Relaxed structures: MgZn3O4

In MgZn3O4, one O atom in 16 (next to 3 Mg and 3 Zn) was replaced by N or F. All runs used one cell of 32 atoms, in which the atoms and the lattice relaxed.

MgZn3O4 (P21/m), relaxed in r2SCAN:
{"group": "P2_1/m", "cell": {"a": 5.203, "b": 3.009, "c": 9.974, "beta": 99.98}, "sites": [["Mg", "2e", 0.1259, 0.25, 0.1258], ["O", "2e", 0.0024, 0.75, 0.2472], ["O", "2e", 0.2439, 0.75, 0.0017], ["O", "2e", 0.2497, 0.25, 0.5005], ["O", "2e", 0.4976, 0.25, 0.2482], ["Zn", "2e", 0.1257, 0.75, 0.6269], ["Zn", "2e", 0.3753, 0.25, 0.8771], ["Zn", "2e", 0.3755, 0.75, 0.3754]]}

MgZn3O4 (P21/m), relaxed in PBEsol:
{"group": "P2_1/m", "cell": {"a": 5.201, "b": 3.011, "c": 9.973, "beta": 99.95}, "sites": [["Mg", "2e", 0.1264, 0.25, 0.1262], ["O", "2e", 0.0025, 0.75, 0.2476], ["O", "2e", 0.2442, 0.75, 0.0016], ["O", "2e", 0.2496, 0.25, 0.5004], ["O", "2e", 0.4986, 0.25, 0.2484], ["Zn", "2e", 0.1256, 0.75, 0.627], ["Zn", "2e", 0.3751, 0.25, 0.8772], ["Zn", "2e", 0.3759, 0.75, 0.3757]]}

N substituting for O (next to 3 Mg and 3 Zn) in MgZn3O4 (P21/m), 1 in 16, spin-polarized, relaxed in r2SCAN:
32
Lattice="-5.202 3.0114 0.0002 5.202 3.0114 -0.0002 1.7344 -3.0114 -9.8603" pbc="T T T"
O 3.015 0.753 -9.837
Zn -0.452 0.753 -8.662
Zn 4.786 0.753 -8.653
Mg 2.175 -0.748 -8.603
Mg 2.175 2.254 -8.603
O 3.885 -0.729 -7.384
O -3.885 0.753 -7.416
O 1.272 0.753 -7.435
O 3.885 2.235 -7.384
Zn 0.424 -0.756 -6.177
Zn -2.168 0.753 -6.161
Zn 0.424 2.262 -6.177
Zn 3.034 0.753 -6.149
O 2.159 -0.75 -4.928
O -0.451 0.753 -4.922
O 2.159 2.255 -4.928
O -0.424 3.764 -4.94
Zn 1.296 0.753 -3.679
Zn -1.309 2.261 -3.705
Zn 3.893 2.256 -3.705
Zn 1.291 3.764 -3.68
O 0.399 2.261 -2.465
O 5.601 2.256 -2.466
O -2.133 3.764 -2.487
O 3 3.764 -2.407
Mg -0.436 0.753 -1.259
Zn 2.156 2.235 -1.196
Zn -3.046 2.282 -1.195
Mg -0.427 3.764 -1.244
O -1.225 2.245 -0.02
N -3.832 3.764 -0.019
O -1.225 5.284 -0.02

N substituting for O (next to 3 Mg and 3 Zn) in MgZn3O4 (P21/m), 1 in 16, spin-polarized, relaxed in PBEsol:
32
Lattice="-5.2019 3.0134 -0.0022 5.2019 3.0134 0.0022 1.7298 -3.0134 -9.8488" pbc="T T T"
O 3.009 0.753 -9.822
Zn -0.458 0.753 -8.662
Mg 2.174 -0.752 -8.595
Zn 4.783 0.753 -8.647
Mg 2.174 2.259 -8.595
O 3.886 -0.728 -7.372
O -3.885 0.753 -7.404
O 1.263 0.753 -7.422
O 3.886 2.235 -7.372
Zn 0.423 -0.756 -6.173
Zn -2.169 0.753 -6.155
Zn 0.423 2.263 -6.173
Zn 3.032 0.753 -6.141
O 2.157 -0.749 -4.922
O -0.457 0.753 -4.914
O 2.157 2.256 -4.922
O -0.424 3.767 -4.938
Zn 1.295 0.753 -3.67
Zn -1.312 2.261 -3.704
Zn 3.89 2.259 -3.701
Zn 1.289 3.767 -3.674
O 0.394 2.261 -2.469
O 5.596 2.259 -2.467
O -2.134 3.767 -2.494
O 2.986 3.767 -2.397
Mg -0.436 0.753 -1.256
Zn 2.151 2.234 -1.183
Zn -3.051 2.287 -1.185
Mg -0.429 3.767 -1.244
O -1.223 2.245 -0.017
N -3.822 3.767 -0.024
O -1.223 5.289 -0.017

F substituting for O (next to 3 Mg and 3 Zn) in MgZn3O4 (P21/m), 1 in 16, relaxed in r2SCAN:
32
Lattice="-5.2563 3.0339 0.0047 5.2563 3.0339 -0.0047 1.7609 -3.0339 -9.897" pbc="T T T"
O 3.03 0.758 -9.88
F 2.824 -2.275 -9.81
Zn 4.812 0.758 -8.677
Mg 2.171 -0.719 -8.598
Zn -0.334 0.758 -8.601
Mg 2.171 2.236 -8.598
O 1.33 -2.275 -7.464
O 3.935 -0.787 -7.49
O -1.322 -0.73 -7.485
O 1.364 0.758 -7.428
Zn 0.446 -0.767 -6.184
Zn -2.177 0.758 -6.18
Zn 3.083 0.758 -6.162
Zn 0.446 2.284 -6.184
O -0.413 0.758 -4.962
O 4.827 0.758 -4.958
O -3.059 2.274 -4.937
O 2.197 2.277 -4.942
Zn 3.961 2.27 -3.752
Zn 1.328 0.758 -3.693
Zn -1.295 2.281 -3.747
Zn 1.316 3.792 -3.725
O -2.142 0.758 -2.499
O 0.449 2.266 -2.4
O -2.193 3.792 -2.409
O 0.449 5.319 -2.4
Mg -0.484 0.758 -1.295
Zn -3.01 2.201 -1.303
Zn 2.246 2.35 -1.308
Mg -0.438 3.792 -1.241
O -1.3 2.284 -0.017
O -1.3 5.301 -0.017

F substituting for O (next to 3 Mg and 3 Zn) in MgZn3O4 (P21/m), 1 in 16, relaxed in PBEsol:
32
Lattice="-5.2529 3.036 0.0044 5.2529 3.036 -0.0044 1.7593 -3.036 -9.8945" pbc="T T T"
O 3.03 0.759 -9.878
F 2.817 -2.277 -9.807
Zn 4.809 0.759 -8.676
Mg 2.172 -0.721 -8.591
Zn -0.329 0.759 -8.599
Mg 2.172 2.239 -8.591
O 1.327 -2.277 -7.455
O -1.313 -0.728 -7.478
O -1.313 2.246 -7.478
O 1.366 0.759 -7.418
Zn 0.444 -0.768 -6.184
Zn -2.175 0.759 -6.174
Zn 3.082 0.759 -6.158
Zn 0.444 2.286 -6.184
O -0.412 0.759 -4.958
O -3.058 2.275 -4.938
O 2.195 2.279 -4.942
O -0.43 3.795 -4.949
Zn 3.958 2.27 -3.754
Zn 1.327 0.759 -3.692
Zn -1.295 2.284 -3.75
Zn 1.314 3.795 -3.723
O -2.143 0.759 -2.509
O -4.802 2.285 -2.399
O 0.451 2.269 -2.403
O -2.2 3.795 -2.411
Mg -0.484 0.759 -1.301
Zn -3.009 2.199 -1.303
Zn 2.244 2.355 -1.308
Mg -0.441 3.795 -1.247
O -1.307 2.286 -0.017
O -1.307 5.303 -0.017
